Orthorhombic HgZnSSe from first principles

The starting structure is that of ZnS (F-43m), with 1/2 of the Zn replaced by Hg and 1/2 of the S replaced by Se in one ordered arrangement.

How was it computed?
Our DFT code relaxed the cell in HSE06, with our DFT code's soft PAW datasets, plane waves to 420 eV, Gaussian smearing of 0.02 eV. A copy was also relaxed with the machine-learned potential PET-MAD-S 1.6 and PBEsol (our DFT code).

Computing times, on virtual CPUs of a shared AMD EPYC server
Method | k-points | One run
HSE06 (our DFT code) | 4×4×4 | 86 s on 2 CPUs
HSE06 (VASP) | 2×2×2 | not given
PBEsol (our DFT code) | 4×4×4 | 26 s on 1 CPU
r2SCAN (our DFT code) | 4×4×4 | 57 s on 1 CPU
r2SCAN+rVV10 (our DFT code) | 4×4×4 | 34 s on 1 CPU
TASK (VASP) | 4×4×4 | not given
DD-RSH-CAM (VASP) | 2×3×3 | not given
PET-MAD-S 1.6 | n/a | under 1 s on 1 CPU
One run is the wall time to compute the 8-atom cell from scratch, at fixed geometry with those k-points, plus any analysis of its bands, orbitals and charges, which differs between methods. One run of DD-RSH-CAM (VASP) leaves out the run for its permittivity. Semilocal runs correct the energies, forces and stresses of HSE06 (VASP) for a coarse k-mesh, and a single run's time leaves them out.

The formation energy's elemental references include the S8 molecule.

What does the calculation predict?
Method | Formation energy (eV/atom) | Bulk modulus (GPa) | Shear modulus (GPa)
HSE06 | −0.580 | n/a | n/a
PET-MAD-S 1.6 | −0.572 | 58 | 21
PBEsol | −0.453 | 63 | 21

What is known of its stability?
At 0 K, PBEsol finds no imaginary vibration at the zone centre.

Where are the atoms?
data_HgZnSSe
_symmetry_space_group_name_H-M 'P2221'
_symmetry_Int_Tables_number 17
_cell_length_a 5.776
_cell_length_b 5.854
_cell_length_c 5.776
_cell_angle_alpha 90
_cell_angle_beta 90
_cell_angle_gamma 90
loop_
_atom_site_label
_atom_site_fract_x
_atom_site_fract_y
_atom_site_fract_z
S1 0 0.2259 0.25
Zn1 0.7685 0 0
Se1 0.5 0.2218 0.75
Hg1 0.245 0.5 0

Zn has 2 S at 2.37 and 2 Se at 2.49 Å; Hg has 2 S at 2.58 and 2 Se at 2.63 Å.